Relaxed structures: Pd2GeSi

A uniaxial stress strained Pd2GeSi along [001]. Positive strain is tensile. Indices refer to the conventional cell of the ordered crystal (Pmn21). The atoms and the rest of the lattice relaxed, so that the only stress is the imposed one.

Pd2GeSi (Pmn21), -0.75% uniaxial strain along [001], relaxed in PBEsol (GPAW):
{"group": "Pmn2_1", "cell": {"a": 3.503, "b": 5.679, "c": 6.109}, "sites": [["Ge", "2a", 0, 0.9317, 0.4228], ["Pd", "2a", 0, 0.2655, 0.6887], ["Pd", "2a", 0, 0.7454, 0.8099], ["Si", "2a", 0, 0.4315, 0.0785]]}

Pd2GeSi (Pmn21), +0.75% uniaxial strain along [001], relaxed in PBEsol (GPAW):
{"group": "Pmn2_1", "cell": {"a": 3.451, "b": 5.692, "c": 6.202}, "sites": [["Ge", "2a", 0, 0.9319, 0.4263], ["Pd", "2a", 0, 0.2652, 0.6891], ["Pd", "2a", 0, 0.7445, 0.8092], ["Si", "2a", 0, 0.432, 0.0755]]}

Pd2GeSi (Pmn21), +1.5% uniaxial strain along [001], relaxed in PBEsol (GPAW):
{"group": "Pmn2_1", "cell": {"a": 3.415, "b": 5.715, "c": 6.248}, "sites": [["Ge", "2a", 0, 0.9328, 0.4282], ["Pd", "2a", 0, 0.2655, 0.6894], ["Pd", "2a", 0, 0.7439, 0.8088], ["Si", "2a", 0, 0.4323, 0.0736]]}

Pd2GeSi (Pmn21), +1.5% uniaxial strain along [001], other dimensions held, relaxed in PBEsol (GPAW):
{"group": "Pmn2_1", "cell": {"a": 3.475, "b": 5.688, "c": 6.248}, "sites": [["Ge", "2a", 0, 0.9319, 0.4261], ["Pd", "2a", 0, 0.2642, 0.6893], ["Pd", "2a", 0, 0.744, 0.8087], ["Si", "2a", 0, 0.4331, 0.0759]]}
